Relaxed structures: PbSnSe2

In PbSnSe2, every Pb atom was replaced by Ca, Cd or Hg. Each began in the structure of PbSnSe2, and the atoms and the lattice relaxed within its symmetry.

CdSnSe2 (R-3m), relaxed in PBE (Quantum ESPRESSO):
{"group": "R-3m", "cell": {"a": 4.198, "c": 20.265}, "sites": [["Cd", "3a", 0, 0, 0], ["Se", "6c", 0, 0, 0.2555], ["Sn", "3b", 0, 0, 0.5]]}

HgSnSe2 (R-3m), held on the lattice of PbSnSe2, relaxed in PBE (Quantum ESPRESSO):
{"group": "R-3m", "cell": {"a": 4.34, "c": 21.28}, "sites": [["Hg", "3a", 0, 0, 0], ["Se", "6c", 0, 0, 0.2484], ["Sn", "3b", 0, 0, 0.5]]}
